Computed properties of In4TeSeS2 (R3m)

The starting structure is that of InSe (R3m), with 1/2 of the Se replaced by S and 1/4 of the Se replaced by Te in one ordered arrangement.

VASP relaxed the cell in PBE+D3(BJ), with PBE PAW potentials (S, Se, In_d, Te), a 450 eV cutoff, Gaussian smearing of 0.02 eV. A copy was also relaxed with the machine-learned potential SevenNet-0+D3(BJ).

Computing times, on virtual CPUs of a shared server
Method | k-points | One run
PBE+D3(BJ) (VASP) | 7×7×7 | 2.9 min on 2 CPUs
SevenNet-0+D3(BJ) | n/a | under 1 s on 1 CPU
One run is the wall time to compute the 8-atom cell from scratch, at fixed geometry with those k-points, plus any analysis of its bands, orbitals and charges, which differs between methods.

Spin-orbit coupling is left out of the properties listed below, though the crystal holds Te. The formation energy's elemental references include the S8 molecule.

data_In4TeSeS2
_symmetry_space_group_name_H-M 'R3m'
_symmetry_Int_Tables_number 160
_cell_length_a 4.033
_cell_length_b 4.033
_cell_length_c 49.451
_cell_angle_alpha 90
_cell_angle_beta 90
_cell_angle_gamma 120
loop_
_atom_site_label
_atom_site_fract_x
_atom_site_fract_y
_atom_site_fract_z
S1 0 0 0.4154
S2 0 0 0.9116
Se1 0 0 0.8067
In1 0 0 0.0599
In2 0 0 0.0035
In3 0 0 0.5559
In4 0 0 0.4992
Te1 0 0 0.3055

Property | Method and value
Band gap (eV) | PBE+D3(BJ) gives 0.24
Formation energy (eV/atom) | PBE+D3(BJ) gives −0.451, SevenNet-0+D3(BJ) gives −0.466
Volume per atom (Å³) | PBE+D3(BJ) gives 29.03, SevenNet-0+D3(BJ) gives 28.58

The PBE+D3(BJ) gap is so narrow that the bands may be crossed or inverted.

At 0 K, SevenNet-0+D3(BJ) finds a vibration that is very soft or unstable.